Mg2HgZnSe4 (R3m)

This crystal was built from Mg2HgZnTe4 (R3m; itself made from ZnTe by substitution) by replacing Te by Se.

Method
We optimised the atoms and lattice with plane-wave r2SCAN in our DFT code, keeping the symmetry. We then ran the hybrid HSE06 (our DFT code) on the result.

Computing times, on virtual CPUs of a shared AMD EPYC server
Method | k-points | One run
r2SCAN (our DFT code) | 8×8×8 | 2.9 min on 1 CPU
r2SCAN+D3(BJ) (our DFT code) | 8×8×8 | 72 s on 1 CPU
LMBJ (VASP) | 8×8×8 | not given
HSE06 (our DFT code) | 4×4×4 | 60 s on 2 CPUs
PBE0-1/3 (our DFT code) | 4×4×4 | 66 s on 2 CPUs
One run is the wall time to compute the 8-atom cell from scratch, at fixed geometry with those k-points, plus any analysis of its bands, orbitals and charges, which differs between methods.

Spin-orbit coupling is left out of the properties listed below, though the crystal holds Hg. For the thermal conductivity, force constants were fitted to randomly displaced supercells, with k-meshes of their own, for the phonons' Boltzmann equation with three-phonon, four-phonon and isotope scattering. The crystal is perfect, ordered and at its 0 K volume, and conduction and scattering by electrons are left out. With r2SCAN or PBEsol, half of about 90 measured crystals came within a fifth and nine in ten within a factor of 2, not counting the softest and most anharmonic, for which no value is given. Heat that tunnels between modes is added, by Wigner's formula. A random alloy can conduct several times less than an ordered one, and tens of times less if its masses differ widely. A learned potential lacks long-range dipole forces, and is typically 10 to 25% from DFT.

Structure
The crystal is trigonal (R3m). Its primitive cell in POSCAR format:
Mg2HgZnSe4
1.0
4.1971 0 0
-2.0985 -3.6348 0
0 2.4232 -13.7243
Mg Zn Se Hg
2 1 4 1
Direct
0.6215 0.243 0.8645
0.1275 0.2549 0.3824
0.8749 0.7499 0.6248
0.9346 0.8691 0.8037
0.1902 0.3804 0.5707
0.4408 0.8817 0.3225
0.6841 0.3681 0.0522
0.3764 0.7528 0.1292

Properties
Property | Method and value
Band gap (eV) | r2SCAN gives 1.01, HSE06 gives 1.47
Formation energy (eV/atom) | r2SCAN gives −0.985
Volume per atom (Å³) | r2SCAN gives 26.17
Mean lattice thermal conductivity at 300 K (W/(m K)) | r2SCAN gives 2.42

In r2SCAN the gap is direct; the valence edge is mainly Se p. PBE0-1/3 typically makes a semiconductor's gap 1.1 eV too wide. The hybrid PBE0-1/3 in our DFT code disagrees on the band gap, giving 2.66 eV. LDA in the program VASP disagrees on the band gap, giving 0.49 eV. Local-orbital PBEsol in the program CP2K has no result, as it failed a test of convergence.

Stability
At 0 K, r2SCAN finds no imaginary vibration at the zone centre.